Relaxed structures: BeGeN2

Films of BeGeN2 with (100) faces were cut to different thicknesses. Each has the bulk's composition, and bare surfaces. Indices refer to the conventional cell of the ordered crystal (Pna21). The in-plane lattice was held at the bulk's, and all atoms relaxed.

The (100) surface of BeGeN2 (Pna21), 5.1 Å film, relaxed in HSE06:
16
Lattice="5.8931 0 0 0 4.8229 0 0 0 16.502" pbc="T T F"
N 5.078 0.596 6.549
N 2.322 0.733 6.634
Be 2.238 2.286 6.83
Ge 5.102 2.33 6.783
N 0.8 3.057 6.924
Be 3.633 4.72 6.894
Ge 0.802 0.026 7.123
N 3.597 3.098 7.333
N 0.65 0.686 9.169
Ge 3.749 2.438 9.379
N 3.747 0.646 9.578
Be 0.686 2.309 9.608
Ge 2.156 4.742 9.719
Be 5.184 4.698 9.672
N 5.269 3.145 9.868
N 2.132 3.007 9.953

The (100) surface of BeGeN2 (Pna21), 5.1 Å film, relaxed in PBEsol:
16
Lattice="5.9029 0 0 0 4.8371 0 0 0 16.502" pbc="T T F"
N 5.082 0.592 6.55
N 2.329 0.736 6.626
Be 2.242 2.292 6.833
Ge 5.11 2.337 6.783
Be 3.638 4.738 6.921
N 0.807 3.062 6.952
Ge 0.806 0.03 7.137
N 3.596 3.111 7.337
N 0.644 0.692 9.164
Ge 3.758 2.448 9.365
N 3.759 0.643 9.55
Be 0.687 2.319 9.581
Be 5.193 4.711 9.669
Ge 2.159 4.755 9.719
N 5.28 3.155 9.876
N 2.131 3.01 9.952

The (100) surface of BeGeN2 (Pna21), 5.1 Å film, relaxed in r2SCAN:
16
Lattice="5.9065 0 0 0 4.8375 0 0 0 16.502" pbc="T T F"
N 5.09 0.598 6.557
N 2.326 0.735 6.626
Be 2.243 2.292 6.822
Ge 5.114 2.34 6.77
N 0.803 3.065 6.925
Be 3.639 4.733 6.884
Ge 0.807 0.024 7.117
N 3.604 3.11 7.317
N 0.651 0.691 9.185
Ge 3.76 2.443 9.385
N 3.756 0.647 9.577
Be 0.686 2.315 9.618
Be 5.197 4.711 9.68
Ge 2.16 4.758 9.732
N 2.137 3.017 9.945
N 5.279 3.154 9.876

The (100) surface of BeGeN2 (Pna21), 7.7 Å film, relaxed in HSE06:
24
Lattice="5.8931 0 0 0 4.8229 0 0 0 19.0734" pbc="T T F"
N 5.113 0.57 6.552
N 2.309 0.723 6.622
Ge 5.136 2.307 6.717
Be 2.228 2.268 6.844
Be 3.645 0.015 7.217
Ge 0.826 0.046 7.288
N 0.788 3.008 7.293
N 3.63 3.088 7.328
N 0.674 0.638 9.132
N 3.753 0.573 9.147
Ge 3.693 2.422 9.139
Be 0.719 2.377 9.215
Ge 2.2 0.011 9.934
N 2.14 2.984 9.927
N 5.219 3.05 9.941
Be 5.174 4.789 9.859
N 2.263 0.677 11.745
N 5.105 0.597 11.781
Ge 5.068 2.458 11.785
Be 2.248 2.427 11.856
Be 3.665 4.68 12.229
Ge 0.757 4.718 12.357
N 0.78 2.981 12.521
N 3.584 3.135 12.452

The (100) surface of BeGeN2 (Pna21), 7.7 Å film, relaxed in PBEsol:
24
Lattice="5.9029 0 0 0 4.8371 0 0 0 19.0734" pbc="T T F"
N 5.113 0.565 6.563
N 2.317 0.726 6.624
Ge 5.141 2.318 6.707
Be 2.229 2.277 6.849
Ge 0.828 0.047 7.297
Be 3.65 0.019 7.252
N 0.793 3.01 7.326
N 3.625 3.107 7.327
N 0.667 0.646 9.14
N 3.764 0.562 9.133
Ge 3.702 2.425 9.137
Be 0.718 2.387 9.19
Ge 2.2 0.006 9.937
N 2.139 2.981 9.94
N 5.235 3.064 9.934
Be 5.185 4.806 9.884
N 5.11 0.592 11.747
N 2.278 0.688 11.746
Be 2.253 2.438 11.821
Ge 5.075 2.466 11.777
Be 3.674 4.695 12.224
N 3.586 3.145 12.449
Ge 0.762 4.737 12.367
N 0.79 2.984 12.51

The (100) surface of BeGeN2 (Pna21), 7.7 Å film, relaxed in r2SCAN:
24
Lattice="5.9065 0 0 0 4.8375 0 0 0 19.0734" pbc="T T F"
N 5.122 0.575 6.563
N 2.312 0.726 6.616
Ge 5.149 2.321 6.694
Be 2.232 2.276 6.834
Be 3.649 0.011 7.204
Ge 0.828 0.046 7.285
N 0.791 3.018 7.291
N 3.636 3.098 7.32
N 0.675 0.641 9.134
Ge 3.704 2.426 9.136
N 3.761 0.574 9.152
Be 0.72 2.381 9.217
Ge 2.203 0.007 9.937
N 2.146 2.992 9.922
N 5.232 3.059 9.939
Be 5.186 4.8 9.856
N 5.115 0.599 11.782
N 2.27 0.679 11.753
Ge 5.078 2.465 11.789
Be 2.257 2.43 11.869
Be 3.674 4.695 12.24
Ge 0.758 4.74 12.379
N 0.785 2.993 12.511
N 3.595 3.144 12.458

The (100) surface of BeGeN2 (Pna21), 10.3 Å film, relaxed in PBEsol:
32
Lattice="5.9029 0 0 0 4.8371 0 0 0 21.6449" pbc="T T F"
N 5.11 0.566 6.572
N 2.31 0.725 6.614
Ge 5.141 2.317 6.709
Be 2.222 2.275 6.835
Be 3.64 0.031 7.278
Ge 0.828 0.053 7.314
N 0.792 3.009 7.349
N 3.618 3.108 7.322
N 3.748 0.549 9.109
N 0.671 0.643 9.146
Ge 3.683 2.405 9.111
Be 0.726 2.386 9.171
N 5.217 3.069 9.911
Be 5.169 4.835 9.925
Ge 2.198 0.012 9.977
N 2.15 2.971 9.98
N 5.101 0.553 11.665
N 2.265 0.651 11.734
Be 2.218 2.417 11.719
Ge 5.15 2.431 11.668
N 0.797 2.967 12.536
N 3.622 3.062 12.498
Ge 0.731 4.824 12.534
Be 3.678 4.805 12.474
N 3.743 0.591 14.296
N 0.666 0.69 14.323
Ge 3.78 2.471 14.331
Be 0.689 2.45 14.367
Be 5.173 4.694 14.81
Ge 2.19 4.736 14.935
N 5.261 3.144 15.031
N 2.159 2.985 15.073

The (100) surface of BeGeN2 (Pna21), 10.3 Å film, relaxed in r2SCAN:
32
Lattice="5.9065 0 0 0 4.8375 0 0 0 21.6449" pbc="T T F"
N 5.119 0.575 6.574
N 2.305 0.723 6.609
Ge 5.146 2.321 6.7
Be 2.224 2.272 6.824
Ge 0.828 0.05 7.303
Be 3.638 0.029 7.254
N 0.787 3.014 7.327
N 3.627 3.098 7.32
N 0.678 0.636 9.137
N 3.743 0.558 9.118
Ge 3.686 2.407 9.111
Be 0.725 2.383 9.181
Be 5.173 0.001 9.921
N 5.213 3.063 9.917
Ge 2.199 0.012 9.972
N 2.158 2.978 9.968
N 2.26 0.644 11.728
N 5.111 0.56 11.677
Be 2.22 2.419 11.724
Ge 5.152 2.431 11.673
N 0.79 2.977 12.527
N 3.631 3.055 12.508
Ge 0.733 4.826 12.534
Be 3.679 4.801 12.464
N 3.741 0.595 14.318
N 0.674 0.68 14.325
Ge 3.781 2.468 14.342
Be 0.685 2.448 14.391
Be 5.178 4.691 14.821
Ge 2.193 4.74 14.945
N 5.259 3.142 15.036
N 2.166 2.994 15.07

The (100) surface of BeGeN2 (Pna21), 12.9 Å film, relaxed in PBEsol:
40
Lattice="5.9029 0 0 0 4.8371 0 0 0 24.2163" pbc="T T F"
N 5.114 0.566 6.573
N 2.314 0.725 6.61
Ge 5.144 2.317 6.711
Be 2.225 2.275 6.832
Be 3.642 0.032 7.28
Ge 0.835 0.053 7.313
N 0.795 3.008 7.349
N 3.62 3.108 7.324
N 3.748 0.548 9.108
N 0.676 0.642 9.142
Ge 3.683 2.404 9.111
Be 0.731 2.385 9.162
Be 5.174 0.004 9.932
N 5.222 3.071 9.905
Ge 2.2 0.017 9.986
N 2.15 2.972 9.987
Ge 5.168 2.414 11.647
N 5.116 0.544 11.651
N 2.264 0.65 11.738
Be 2.211 2.412 11.708
N 3.638 3.069 12.478
Be 3.692 4.831 12.508
N 0.786 2.962 12.566
Ge 0.735 4.832 12.57
N 3.753 0.554 14.229
Ge 3.703 2.436 14.23
N 0.681 0.652 14.311
Be 0.729 2.422 14.285
N 2.155 2.967 15.108
N 5.227 3.061 15.075
Ge 2.22 4.823 15.105
Be 5.172 4.804 15.054
N 5.107 0.59 16.867
N 2.283 0.689 16.892
Be 2.26 2.451 16.936
Ge 5.068 2.472 16.904
Be 3.678 4.693 17.385
Ge 0.759 4.735 17.506
N 0.789 2.985 17.644
N 3.589 3.144 17.607
